Relaxed structures: PtPb

In PtPb, every Pt atom was replaced by Mg or Ga. Each began in the structure of PtPb, and the atoms and the lattice relaxed within its symmetry.

PtPb (P63/mmc), relaxed in PBEsol (VASP):
{"group": "P6_3/mmc", "cell": {"a": 4.304, "c": 5.47}, "sites": [["Pb", "2c", "1/3", "2/3", 0.25], ["Pt", "2a", 0, 0, 0]]}

MgPb (P63/mmc), unstable to distortion according to a learned potential, relaxed in PBEsol (VASP):
{"group": "P6_3/mmc", "cell": {"a": 4.577, "c": 6.054}, "sites": [["Mg", "2a", 0, 0, 0], ["Pb", "2c", "1/3", "2/3", 0.25]]}

MgPb (P63/mmc), unstable to distortion according to a learned potential, relaxed in PBE (Quantum ESPRESSO):
{"group": "P6_3/mmc", "cell": {"a": 4.662, "c": 6.114}, "sites": [["Mg", "2a", 0, 0, 0], ["Pb", "2c", "1/3", "2/3", 0.25]]}

MgPb (P63/mmc), unstable to distortion according to a learned potential, relaxed in r2SCAN (GPAW):
{"group": "P6_3/mmc", "cell": {"a": 4.605, "c": 6.053}, "sites": [["Mg", "2a", 0, 0, 0], ["Pb", "2c", "1/3", "2/3", 0.25]]}

GaPb (P63/mmc), relaxed in PBEsol (VASP) (doubtful):
{"group": "P6_3/mmc", "cell": {"a": 4.784, "c": 5.236}, "sites": [["Ga", "2a", 0, 0, 0], ["Pb", "2c", "1/3", "2/3", 0.25]]}

GaPb (P63/mmc), relaxed in PBE (Quantum ESPRESSO):
{"group": "P6_3/mmc", "cell": {"a": 4.876, "c": 5.355}, "sites": [["Ga", "2a", 0, 0, 0], ["Pb", "2c", "1/3", "2/3", 0.25]]}

GaPb (P63/mmc), relaxed in r2SCAN (GPAW):
{"group": "P6_3/mmc", "cell": {"a": 4.764, "c": 5.361}, "sites": [["Ga", "2a", 0, 0, 0], ["Pb", "2c", "1/3", "2/3", 0.25]]}

MgPb (P63/mmc), held on the lattice of PtPb, relaxed in PBEsol (VASP):
{"group": "P6_3/mmc", "cell": {"a": 4.304, "c": 5.47}, "sites": [["Mg", "2a", 0, 0, 0], ["Pb", "2c", "1/3", "2/3", 0.25]]}

MgPb (P63/mmc), held on the lattice of PtPb, relaxed in PBE (Quantum ESPRESSO):
{"group": "P6_3/mmc", "cell": {"a": 4.383, "c": 5.548}, "sites": [["Mg", "2a", 0, 0, 0], ["Pb", "2c", "1/3", "2/3", 0.25]]}

MgPb (P63/mmc), held on the lattice of PtPb, relaxed in r2SCAN (GPAW):
{"group": "P6_3/mmc", "cell": {"a": 4.317, "c": 5.532}, "sites": [["Mg", "2a", 0, 0, 0], ["Pb", "2c", "1/3", "2/3", 0.25]]}
